Orthorhombic KIn2Cl3 from first principles

This crystal was modelled from KNa2Cl3 (Immm; itself made from NaCl by substitution) by replacing Na by In.

The DFT code relaxed the cell in PBEsol, with the DFT code's soft PAW datasets, plane waves to 420 eV, Gaussian smearing of 0.02 eV. That geometry also served for the hybrid PBE0. A copy was also relaxed with the machine-learned potential SevenNet-l3i5 and r2SCAN.

Computing times, on virtual CPUs of a shared Intel Xeon (Granite Rapids) server
Method | k-points | One run
PBEsol | 6×6×6 | 43 s on 1 CPU
r2SCAN | 6×6×6 | 26 s on 1 CPU
PBE0 | 3×3×3 | 94 s on 1 CPU
SevenNet-l3i5 | n/a | under 1 s on 1 CPU
One run is the wall time to compute the 6-atom cell from scratch, at fixed geometry with those k-points, plus any analysis of its bands, orbitals and charges, which differs between methods.

In PBEsol, the valence edge lies off the points of symmetry and was only roughly located, which at times puts the hole mass 10% or more off.

The crystal is orthorhombic (Immm). Its primitive cell in extended XYZ format, in Å:
6
Lattice="-4.4221 0 0 0 0 -6.2446 2.2111 -6.6844 3.1223" pbc="T T T"
In 0 -2.226 0
In -2.211 -4.458 -3.122
Cl 0 -2.177 -3.122
Cl -2.211 -4.507 0
Cl -2.211 0 0
K -2.211 0 -3.122

K has 6 Cl at 3.10 to 3.12 Å; In has 6 Cl at 3.12 to 3.18 Å.

At 0 K, PBEsol finds it unstable, with imaginary vibration at the zone centre (down to 56i cm⁻¹).

Property | Method and value
Band gap (eV) | PBEsol gives 2.00, PBE0 gives 3.34, r2SCAN gives 2.45
Formation energy (eV/atom) | PBEsol gives −1.173, SevenNet-l3i5 gives −1.235, r2SCAN gives −1.350
Volume per atom (Å³) | PBEsol gives 30.76, SevenNet-l3i5 gives 34.23, r2SCAN gives 32.12
Harmonic-mean electron mass (m_e) | r2SCAN gives 0.527
Harmonic-mean hole mass (m_e) | PBEsol gives 0.60
Long-wavelength refractive index | PBEsol gives 2.11, r2SCAN gives 1.99
Highest TO phonon at Γ (cm⁻¹) | PBEsol gives 143, SevenNet-l3i5 gives 117, r2SCAN gives 143

In PBEsol the gap is nearly direct; the valence edge is mainly In s and Cl p; the conduction edge is mainly In p.